Relaxed structures: TaCo2Al5

In TaCo2Al5 at 6 GPa, every Co atom was replaced by Ni, Cu, Ru or Rh. Each began in the structure of TaCo2Al5, and the atoms and the lattice relaxed at 6 GPa within its symmetry.

TaCo2Al5 (I4/mmm), at 6 GPa, relaxed in vdW-DF3-opt1 (Quantum ESPRESSO):
{"group": "I4/mmm", "cell": {"a": 3.843, "c": 14.084}, "sites": [["Al", "2b", 0, 0, 0.5], ["Al", "8g", 0, 0.5, 0.1467], ["Co", "4e", 0, 0, 0.2439], ["Ta", "2a", 0, 0, 0]]}

TaCo2Al5 (I4/mmm), at 6 GPa, relaxed in optB86b-vdW (VASP):
{"group": "I4/mmm", "cell": {"a": 3.859, "c": 14.125}, "sites": [["Al", "2b", 0, 0, 0.5], ["Al", "8g", 0, 0.5, 0.1466], ["Co", "4e", 0, 0, 0.244], ["Ta", "2a", 0, 0, 0]]}

TaNi2Al5 (I4/mmm), at 6 GPa, relaxed in r2SCAN (our DFT code):
{"group": "I4/mmm", "cell": {"a": 3.891, "c": 13.992}, "sites": [["Al", "2b", 0, 0, 0.5], ["Al", "8g", 0, 0.5, 0.1455], ["Ni", "4e", 0, 0, 0.2437], ["Ta", "2a", 0, 0, 0]]}

TaNi2Al5 (I4/mmm), at 6 GPa, relaxed in PBEsol (our DFT code):
{"group": "I4/mmm", "cell": {"a": 3.884, "c": 13.996}, "sites": [["Al", "2b", 0, 0, 0.5], ["Al", "8g", 0, 0.5, 0.1452], ["Ni", "4e", 0, 0, 0.244], ["Ta", "2a", 0, 0, 0]]}

TaNi2Al5 (I4/mmm), at 6 GPa, relaxed in vdW-DF3-opt1 (Quantum ESPRESSO):
{"group": "I4/mmm", "cell": {"a": 3.886, "c": 14.016}, "sites": [["Al", "2b", 0, 0, 0.5], ["Al", "8g", 0, 0.5, 0.1452], ["Ni", "4e", 0, 0, 0.244], ["Ta", "2a", 0, 0, 0]]}

TaNi2Al5 (I4/mmm), at 6 GPa, relaxed in optB86b-vdW (VASP):
{"group": "I4/mmm", "cell": {"a": 3.9, "c": 14.066}, "sites": [["Al", "2b", 0, 0, 0.5], ["Al", "8g", 0, 0.5, 0.1451], ["Ni", "4e", 0, 0, 0.2442], ["Ta", "2a", 0, 0, 0]]}

TaNi2Al5 (I4/mmm), at 6 GPa, relaxed in HSE06 (our DFT code):
{"group": "I4/mmm", "cell": {"a": 3.897, "c": 13.986}, "sites": [["Al", "2b", 0, 0, 0.5], ["Al", "8g", 0, 0.5, 0.1462], ["Ni", "4e", 0, 0, 0.2425], ["Ta", "2a", 0, 0, 0]]}

TaNi2Al5 (I4/mmm), at 6 GPa, relaxed in HISS+SOC (our DFT code):
{"group": "I4/mmm", "cell": {"a": 3.888, "c": 13.928}, "sites": [["Al", "2b", 0, 0, 0.5], ["Al", "8g", 0, 0.5, 0.1466], ["Ni", "4e", 0, 0, 0.242], ["Ta", "2a", 0, 0, 0]]}

TaCu2Al5 (I4/mmm), at 6 GPa, relaxed in r2SCAN (our DFT code):
{"group": "I4/mmm", "cell": {"a": 3.872, "c": 14.7}, "sites": [["Al", "2b", 0, 0, 0.5], ["Al", "8g", 0, 0.5, 0.1384], ["Cu", "4e", 0, 0, 0.252], ["Ta", "2a", 0, 0, 0]]}

TaCu2Al5 (I4/mmm), at 6 GPa, relaxed in PBEsol (our DFT code):
{"group": "I4/mmm", "cell": {"a": 3.859, "c": 14.756}, "sites": [["Al", "2b", 0, 0, 0.5], ["Al", "8g", 0, 0.5, 0.1382], ["Cu", "4e", 0, 0, 0.2525], ["Ta", "2a", 0, 0, 0]]}

TaCu2Al5 (I4/mmm), at 6 GPa, relaxed in vdW-DF3-opt1 (Quantum ESPRESSO):
{"group": "I4/mmm", "cell": {"a": 3.846, "c": 14.876}, "sites": [["Al", "2b", 0, 0, 0.5], ["Al", "8g", 0, 0.5, 0.1379], ["Cu", "4e", 0, 0, 0.2536], ["Ta", "2a", 0, 0, 0]]}

TaCu2Al5 (I4/mmm), at 6 GPa, relaxed in optB86b-vdW (VASP):
{"group": "I4/mmm", "cell": {"a": 3.863, "c": 14.951}, "sites": [["Al", "2b", 0, 0, 0.5], ["Al", "8g", 0, 0.5, 0.1375], ["Cu", "4e", 0, 0, 0.2536], ["Ta", "2a", 0, 0, 0]]}

TaCu2Al5 (I4/mmm), at 6 GPa, relaxed in HSE06 (our DFT code):
{"group": "I4/mmm", "cell": {"a": 3.807, "c": 15.428}, "sites": [["Al", "2b", 0, 0, 0.5], ["Al", "8g", 0, 0.5, 0.1356], ["Cu", "4e", 0, 0, 0.2564], ["Ta", "2a", 0, 0, 0]]}

TaCu2Al5 (I4/mmm), at 6 GPa, relaxed in HISS+SOC (our DFT code):
{"group": "I4/mmm", "cell": {"a": 3.798, "c": 15.377}, "sites": [["Al", "2b", 0, 0, 0.5], ["Al", "8g", 0, 0.5, 0.1356], ["Cu", "4e", 0, 0, 0.2562], ["Ta", "2a", 0, 0, 0]]}

TaRu2Al5 (I4/mmm), at 6 GPa, relaxed in r2SCAN (our DFT code):
{"group": "I4/mmm", "cell": {"a": 4.08, "c": 13.731}, "sites": [["Al", "2b", 0, 0, 0.5], ["Al", "8g", 0, 0.5, 0.143], ["Ru", "4e", 0, 0, 0.2409], ["Ta", "2a", 0, 0, 0]]}

TaRu2Al5 (I4/mmm), at 6 GPa, relaxed in PBEsol (our DFT code):
{"group": "I4/mmm", "cell": {"a": 4.061, "c": 13.775}, "sites": [["Al", "2b", 0, 0, 0.5], ["Al", "8g", 0, 0.5, 0.1425], ["Ru", "4e", 0, 0, 0.2411], ["Ta", "2a", 0, 0, 0]]}

TaRu2Al5 (I4/mmm), at 6 GPa, relaxed in vdW-DF3-opt1 (Quantum ESPRESSO):
{"group": "I4/mmm", "cell": {"a": 4.068, "c": 13.797}, "sites": [["Al", "2b", 0, 0, 0.5], ["Al", "8g", 0, 0.5, 0.1424], ["Ru", "4e", 0, 0, 0.2406], ["Ta", "2a", 0, 0, 0]]}

TaRu2Al5 (I4/mmm), at 6 GPa, relaxed in optB86b-vdW (VASP):
{"group": "I4/mmm", "cell": {"a": 4.08, "c": 13.835}, "sites": [["Al", "2b", 0, 0, 0.5], ["Al", "8g", 0, 0.5, 0.1423], ["Ru", "4e", 0, 0, 0.2409], ["Ta", "2a", 0, 0, 0]]}

TaRu2Al5 (I4/mmm), at 6 GPa, relaxed in HSE06 (our DFT code):
{"group": "I4/mmm", "cell": {"a": 4.077, "c": 13.753}, "sites": [["Al", "2b", 0, 0, 0.5], ["Al", "8g", 0, 0.5, 0.1447], ["Ru", "4e", 0, 0, 0.2395], ["Ta", "2a", 0, 0, 0]]}

TaRu2Al5 (I4/mmm), at 6 GPa, relaxed in HISS+SOC (our DFT code):
{"group": "I4/mmm", "cell": {"a": 4.071, "c": 13.685}, "sites": [["Al", "2b", 0, 0, 0.5], ["Al", "8g", 0, 0.5, 0.1452], ["Ru", "4e", 0, 0, 0.2401], ["Ta", "2a", 0, 0, 0]]}

TaRh2Al5 (I4/mmm), at 6 GPa, relaxed in r2SCAN (our DFT code):
{"group": "I4/mmm", "cell": {"a": 3.972, "c": 14.367}, "sites": [["Al", "2b", 0, 0, 0.5], ["Al", "8g", 0, 0.5, 0.1406], ["Rh", "4e", 0, 0, 0.2426], ["Ta", "2a", 0, 0, 0]]}

TaRh2Al5 (I4/mmm), at 6 GPa, relaxed in PBEsol (our DFT code):
{"group": "I4/mmm", "cell": {"a": 3.96, "c": 14.373}, "sites": [["Al", "2b", 0, 0, 0.5], ["Al", "8g", 0, 0.5, 0.1404], ["Rh", "4e", 0, 0, 0.2428], ["Ta", "2a", 0, 0, 0]]}

TaRh2Al5 (I4/mmm), at 6 GPa, relaxed in vdW-DF3-opt1 (Quantum ESPRESSO):
{"group": "I4/mmm", "cell": {"a": 3.966, "c": 14.398}, "sites": [["Al", "2b", 0, 0, 0.5], ["Al", "8g", 0, 0.5, 0.1402], ["Rh", "4e", 0, 0, 0.2426], ["Ta", "2a", 0, 0, 0]]}

TaRh2Al5 (I4/mmm), at 6 GPa, relaxed in optB86b-vdW (VASP):
{"group": "I4/mmm", "cell": {"a": 3.978, "c": 14.437}, "sites": [["Al", "2b", 0, 0, 0.5], ["Al", "8g", 0, 0.5, 0.1402], ["Rh", "4e", 0, 0, 0.2428], ["Ta", "2a", 0, 0, 0]]}

TaRh2Al5 (I4/mmm), at 6 GPa, relaxed in HSE06 (our DFT code):
{"group": "I4/mmm", "cell": {"a": 3.967, "c": 14.377}, "sites": [["Al", "2b", 0, 0, 0.5], ["Al", "8g", 0, 0.5, 0.1416], ["Rh", "4e", 0, 0, 0.2422], ["Ta", "2a", 0, 0, 0]]}

TaRh2Al5 (I4/mmm), at 6 GPa, relaxed in HISS+SOC (our DFT code):
{"group": "I4/mmm", "cell": {"a": 3.958, "c": 14.324}, "sites": [["Al", "2b", 0, 0, 0.5], ["Al", "8g", 0, 0.5, 0.1418], ["Rh", "4e", 0, 0, 0.2422], ["Ta", "2a", 0, 0, 0]]}
